Relaxed structures: NbFeNiGa

Films of NbFeNiGa with (100) faces were cut to different thicknesses. Each has the bulk's composition, and bare surfaces. The in-plane lattice was held at the bulk's, and all atoms relaxed.

NbFeNiGa (I-4m2), relaxed in r2SCAN+rVV10:
{"group": "I-4m2", "cell": {"a": 3.868, "c": 6.838}, "sites": [["Fe", "2d", 0, 0.5, 0.75], ["Ga", "2b", 0, 0, 0.5], ["Nb", "2a", 0, 0, 0], ["Ni", "2c", 0, 0.5, 0.25]]}

The (100) surface of NbFeNiGa (I-4m2), 3.8 Å film, relaxed in r2SCAN:
8
Lattice="3.8795 0 0 0 6.8567 0 0 0 14.924" pbc="T T F"
Ga 1.94 0.239 6.428
Ni 0 5.332 6.357
Nb 1.94 3.033 6.483
Fe 0 1.681 7.041
Fe 1.94 5.11 7.883
Nb 0 6.462 8.441
Ga 0 3.667 8.496
Ni 1.94 1.903 8.567

The (100) surface of NbFeNiGa (I-4m2), 3.8 Å film, relaxed in PBEsol:
8
Lattice="3.8483 0 0 0 6.8758 0 0 0 14.924" pbc="T T F"
Ga 1.924 0.251 6.415
Ni 0 5.293 6.36
Nb 1.924 3.063 6.508
Fe 0 1.707 7.049
Fe 1.924 5.145 7.875
Nb 0 6.501 8.416
Ga 0 3.689 8.509
Ni 1.924 1.855 8.564

The (100) surface of NbFeNiGa (I-4m2), 3.8 Å film, relaxed in r2SCAN+rVV10:
8
Lattice="3.868 0 0 0 6.8384 0 0 0 14.924" pbc="T T F"
Ga 1.934 0.235 6.426
Ni 0 5.314 6.363
Nb 1.934 3.032 6.475
Fe 0 1.677 7.035
Fe 1.934 5.096 7.889
Nb 0 6.452 8.449
Ga 0 3.654 8.498
Ni 1.934 1.894 8.561

The (100) surface of NbFeNiGa (I-4m2), 5.8 Å film, relaxed in r2SCAN:
12
Lattice="3.8795 0 0 0 6.8567 0 0 0 16.848" pbc="T T F"
Ga 1.94 0.12 6.396
Nb 1.94 3.241 6.368
Ni 0 5.116 6.585
Fe 0 1.78 6.786
Ni 1.94 1.831 8.424
Ga 0 3.55 8.424
Fe 1.94 5.083 8.424
Nb 0 6.735 8.424
Fe 0 1.78 10.062
Ni 0 5.116 10.263
Ga 1.94 0.12 10.452
Nb 1.94 3.241 10.48

The (100) surface of NbFeNiGa (I-4m2), 5.8 Å film, relaxed in PBEsol:
12
Lattice="3.8483 0 0 0 6.8758 0 0 0 16.848" pbc="T T F"
Ga 1.924 0.098 6.404
Nb 1.924 3.272 6.392
Ni 0 5.13 6.596
Fe 0 1.782 6.788
Ni 1.924 1.834 8.424
Ga 0 3.559 8.424
Fe 1.924 5.098 8.424
Nb 0 6.763 8.424
Fe 0 1.782 10.06
Ni 0 5.13 10.252
Ga 1.924 0.098 10.444
Nb 1.924 3.272 10.456

The (100) surface of NbFeNiGa (I-4m2), 5.8 Å film, relaxed in r2SCAN+rVV10:
12
Lattice="3.868 0 0 0 6.8384 0 0 0 16.848" pbc="T T F"
Ga 1.934 0.107 6.398
Nb 1.934 3.25 6.366
Ni 0 5.102 6.59
Fe 0 1.773 6.775
Ni 1.934 1.83 8.424
Ga 0 3.53 8.424
Fe 1.934 5.061 8.424
Nb 0 6.726 8.424
Fe 0 1.773 10.073
Ni 0 5.102 10.258
Ga 1.934 0.107 10.45
Nb 1.934 3.25 10.482

The (100) surface of NbFeNiGa (I-4m2), 7.7 Å film, relaxed in r2SCAN:
16
Lattice="3.8795 0 0 0 6.8567 0 0 0 18.772" pbc="T T F"
Ga 1.94 0.126 6.331
Nb 1.94 3.288 6.407
Ni 0 5.11 6.587
Fe 0 1.765 6.722
Fe 1.94 5.104 8.34
Nb 0 6.818 8.342
Ga 0 3.464 8.443
Ni 1.94 1.752 8.467
Ga 1.94 0.036 10.329
Ni 0 5.181 10.305
Fe 0 1.676 10.432
Nb 1.94 3.39 10.43
Fe 1.94 5.194 12.05
Ni 1.94 1.681 12.185
Ga 0 3.555 12.441
Nb 0 6.716 12.365

The (100) surface of NbFeNiGa (I-4m2), 7.7 Å film, relaxed in PBEsol:
16
Lattice="3.8483 0 0 0 6.8758 0 0 0 18.772" pbc="T T F"
Ga 1.924 0.118 6.346
Nb 1.924 3.299 6.436
Ni 0 5.116 6.602
Fe 0 1.77 6.752
Fe 1.924 5.12 8.344
Nb 0 6.837 8.345
Ni 1.924 1.763 8.478
Ga 0 3.48 8.459
Ga 1.924 0.042 10.313
Ni 0 5.2 10.294
Fe 0 1.682 10.428
Nb 1.924 3.399 10.427
Fe 1.924 5.208 12.02
Ni 1.924 1.678 12.17
Nb 0 6.737 12.336
Ga 0 3.556 12.426

The (100) surface of NbFeNiGa (I-4m2), 7.7 Å film, relaxed in r2SCAN+rVV10:
16
Lattice="3.868 0 0 0 6.8384 0 0 0 18.772" pbc="T T F"
Ga 1.934 0.09 6.338
Nb 1.934 3.317 6.411
Ni 0 5.103 6.594
Fe 0 1.752 6.706
Ga 0 3.447 8.441
Fe 1.934 5.085 8.356
Nb 0 6.808 8.352
Ni 1.934 1.751 8.456
Ga 1.934 0.028 10.331
Ni 0 5.171 10.316
Fe 0 1.666 10.416
Nb 1.934 3.389 10.42
Fe 1.934 5.171 12.066
Ni 1.934 1.684 12.178
Ga 0 3.509 12.434
Nb 0 6.736 12.361
